Relaxed structures: La2InAl2Sb

Biaxial strain was applied to La2InAl2Sb in the (001) plane. Positive strain is tensile. Indices refer to the conventional cell of the ordered crystal (Imm2). The atoms and the rest of the lattice relaxed, so that the only stress is the imposed one.

La2InAl2Sb (Imm2), -1% biaxial strain in the (001) plane, relaxed in PBEsol (VASP):
{"group": "Imm2", "cell": {"a": 4.416, "b": 4.451, "c": 15.767}, "sites": [["Al", "2a", 0, 0, 0.4203], ["Al", "2b", 0, 0.5, 0.6621], ["In", "2b", 0, 0.5, 0.4993], ["La", "2a", 0, 0, 0.8316], ["La", "2b", 0, 0.5, 0.0864], ["Sb", "2a", 0, 0, 0.2532]]}

La2InAl2Sb (Imm2), -2% biaxial strain in the (001) plane, relaxed in PBEsol (VASP):
{"group": "Imm2", "cell": {"a": 4.371, "b": 4.406, "c": 15.899}, "sites": [["Al", "2a", 0, 0, 0.4198], ["Al", "2b", 0, 0.5, 0.6614], ["In", "2b", 0, 0.5, 0.4997], ["La", "2a", 0, 0, 0.8317], ["La", "2b", 0, 0.5, 0.0866], ["Sb", "2a", 0, 0, 0.2537]]}

La2InAl2Sb (Imm2), -3% biaxial strain in the (001) plane, relaxed in PBEsol (VASP):
{"group": "Imm2", "cell": {"a": 4.326, "b": 4.361, "c": 16.043}, "sites": [["Al", "2a", 0, 0, 0.6608], ["Al", "2b", 0, 0.5, 0.4192], ["In", "2a", 0, 0, 0.5001], ["La", "2a", 0, 0, 0.0868], ["La", "2b", 0, 0.5, 0.8321], ["Sb", "2b", 0, 0.5, 0.2541]]}

La2InAl2Sb (Imm2), -3% biaxial strain in the (001) plane, other dimensions held, relaxed in PBEsol (VASP):
{"group": "Imm2", "cell": {"a": 4.326, "b": 4.361, "c": 15.648}, "sites": [["Al", "2a", 0, 0, 0.6616], ["Al", "2b", 0, 0.5, 0.4199], ["In", "2a", 0, 0, 0.4997], ["La", "2a", 0, 0, 0.0864], ["La", "2b", 0, 0.5, 0.8319], ["Sb", "2b", 0, 0.5, 0.2535]]}
